Hf2SnPbSi4O16 (Imm2)

Hf2SnPbSi4O16 was modelled from HfSnSi2O8 (Cmm2; itself made from SiO2 by substitution) by replacing 50% of the Sn by Pb in an ordered pattern.

How was it computed?
Structure relaxed by PBE in the program VASP. Also run on that structure: the hybrid HSEsol (VASP). Relaxed separately: the machine-learned potential SevenNet-l3i5.

Computing times, on virtual CPUs of a shared server
Method | k-points | One run
PBE (VASP) | 4×4×4 | 4.6 min on 2 CPUs
LAK (VASP) | 4×4×4 | 4.5 min on 6 CPUs
HSEsol (VASP) | 2×2×2 | 10 min on 8 CPUs
SevenNet-l3i5 | n/a | 3.2 s on 1 CPU
One run is the wall time to compute the 24-atom cell from scratch, at fixed geometry with those k-points, plus any analysis of its bands, orbitals and charges, which differs between methods.

Spin-orbit coupling is left out of the properties listed below, though the crystal holds Pb.

Where are the atoms?
Orthorhombic, Imm2 (No. 44), with a = 6.437 Å, b = 6.444 Å, c = 12.092 Å
O 4d (0, 0.298, 0.0125), 4d (0, 0.293, 0.5192), 4c (0.173, 0, 0.8908), 4c (0.179, 0, 0.3910), 4d (0, 0.315, 0.2267), 4d (0, 0.319, 0.7349), 4c (0.202, 0, 0.6130), 4c (0.202, 0, 0.1126)
Si 2a (0, 0, 0.5068), 2a (0, 0, 0.0073), 2b (0, 1/2, 0.1166), 2b (1/2, 0, 0.1211)
Pb 2b (0, 1/2, 0.3793)
Sn 2b (1/2, 0, 0.3798)
Hf 2a (0, 0, 0.7430), 2a (0, 0, 0.2447)

What does the calculation predict?
Property | PBE | HSEsol | SevenNet-l3i5
Band gap (eV) | 1.34 | 2.90 | n/a
Formation energy (eV/atom) | −2.355 | n/a | −2.347
Volume per atom (Å³) | 10.45 | n/a | 10.43
Bulk modulus (GPa) | n/a | n/a | 204

In PBE the gap is direct in this ordered cell; the valence edge is mainly O p; the conduction edge is mainly O p and Pb s.

What is known of its stability?
At 0 K, SevenNet-l3i5 finds no imaginary vibration at the zone centre.